Relaxed structures: Zr3Ga5

Films of Zr3Ga5 were cut with (100) or (110) faces. Each has the bulk's composition, and bare surfaces. The in-plane lattice was held at the bulk's, and all atoms relaxed.

The (100) surface of Zr3Ga5 (Cmcm), 8.8 Å film, relaxed in r2SCAN:
32
Lattice="9.004 0 0 0 7.1052 0 0 0 21.0646" pbc="T T F"
Ga 6.753 1.927 6.347
Ga 2.251 5.179 6.347
Zr 0 0 6.736
Zr 4.502 0 6.736
Ga 6.753 0.143 8.327
Ga 4.989 2.236 8.26
Ga 8.517 2.236 8.26
Zr 2.251 2.553 8.275
Zr 6.753 4.552 8.275
Ga 0.487 4.869 8.26
Ga 4.015 4.869 8.26
Ga 2.251 6.962 8.327
Zr 0 0 10.202
Zr 4.502 0 10.202
Ga 6.753 2.011 10.211
Ga 2.251 5.095 10.211
Ga 2.251 1.542 10.853
Zr 0 3.553 10.863
Zr 4.502 3.553 10.863
Ga 6.753 5.563 10.853
Ga 2.251 3.409 12.737
Ga 6.753 3.696 12.737
Zr 6.753 1 12.79
Ga 0.487 1.317 12.805
Ga 4.015 1.317 12.805
Ga 4.989 5.788 12.805
Ga 8.517 5.788 12.805
Zr 2.251 6.106 12.79
Zr 0 3.553 14.329
Zr 4.502 3.553 14.329
Ga 2.251 1.626 14.718
Ga 6.753 5.479 14.718

The (100) surface of Zr3Ga5 (Cmcm), 8.8 Å film, relaxed in PBEsol:
32
Lattice="8.9602 0 0 0 7.0506 0 0 0 21.0646" pbc="T T F"
Ga 6.72 1.91 6.375
Ga 2.24 5.141 6.375
Zr 0 0 6.763
Zr 4.48 0 6.763
Ga 4.957 2.215 8.293
Ga 8.483 2.215 8.293
Zr 2.24 2.554 8.275
Zr 6.72 4.497 8.275
Ga 0.477 4.836 8.293
Ga 4.003 4.836 8.293
Ga 6.72 0.123 8.351
Ga 2.24 6.927 8.351
Zr 0 0 10.2
Zr 4.48 0 10.2
Ga 6.72 1.987 10.234
Ga 2.24 5.064 10.234
Ga 2.24 1.539 10.83
Ga 6.72 5.512 10.83
Zr 0 3.525 10.865
Zr 4.48 3.525 10.865
Ga 2.24 3.402 12.714
Ga 6.72 3.649 12.714
Zr 6.72 0.972 12.789
Ga 0.477 1.311 12.772
Ga 4.003 1.311 12.772
Ga 4.957 5.74 12.772
Ga 8.483 5.74 12.772
Zr 2.24 6.079 12.789
Zr 0 3.525 14.302
Zr 4.48 3.525 14.302
Ga 2.24 1.615 14.69
Ga 6.72 5.435 14.69

The (110) surface of Zr3Ga5 (Cmcm), 11.0 Å film, relaxed in r2SCAN:
32
Lattice="9.004 0 0 0 5.681 0 0 0 23.7969" pbc="T T F"
Ga 6.753 2.32 6.411
Ga 6.753 5.205 6.677
Ga 4.753 3.763 7.259
Ga 8.753 3.763 7.259
Zr 4.625 0.948 7.737
Zr 8.881 0.948 7.737
Zr 2.251 3.829 8.419
Ga 2.251 1.132 9.051
Ga 6.753 2.268 9.055
Zr 6.753 5.064 9.8
Ga 0.462 5.264 10.169
Ga 4.04 5.264 10.169
Zr 4.553 2.411 10.755
Zr 8.953 2.411 10.755
Ga 2.251 3.902 11.472
Ga 2.251 0.931 11.788
Ga 6.753 1.061 12.009
Ga 6.753 3.771 12.325
Zr 0.051 5.263 13.042
Zr 4.451 5.263 13.042
Ga 4.964 2.41 13.628
Ga 8.542 2.41 13.628
Zr 2.251 2.61 13.997
Ga 6.753 0.861 14.745
Ga 2.251 5.406 14.742
Zr 6.753 3.844 15.378
Zr 0.123 1.044 16.059
Zr 4.379 1.044 16.059
Ga 0.251 3.911 16.538
Ga 4.251 3.911 16.538
Ga 2.251 2.469 17.12
Ga 2.251 5.353 17.386

The (110) surface of Zr3Ga5 (Cmcm), 11.0 Å film, relaxed in PBEsol:
32
Lattice="8.9602 0 0 0 5.6298 0 0 0 23.7969" pbc="T T F"
Ga 6.72 2.254 6.426
Ga 6.72 5.148 6.688
Ga 4.778 3.697 7.474
Ga 8.662 3.697 7.474
Zr 4.57 0.91 7.78
Zr 8.871 0.91 7.78
Zr 2.24 3.779 8.494
Ga 2.24 1.106 9.105
Ga 6.72 2.221 9.073
Zr 6.72 5.018 9.747
Ga 0.451 5.211 10.217
Ga 4.029 5.211 10.217
Zr 4.514 2.389 10.738
Zr 8.926 2.389 10.738
Ga 2.24 3.857 11.529
Ga 2.24 0.941 11.84
Ga 6.72 1.034 11.957
Ga 6.72 3.747 12.268
Zr 0.034 5.215 13.058
Zr 4.446 5.215 13.058
Ga 4.931 2.393 13.579
Ga 8.509 2.393 13.579
Zr 2.24 2.587 14.05
Ga 6.72 0.869 14.692
Ga 2.24 5.383 14.724
Zr 6.72 3.826 15.302
Zr 0.09 1.065 16.017
Zr 4.39 1.065 16.017
Ga 0.298 3.908 16.323
Ga 4.182 3.908 16.323
Ga 2.24 2.456 17.109
Ga 2.24 5.35 17.371
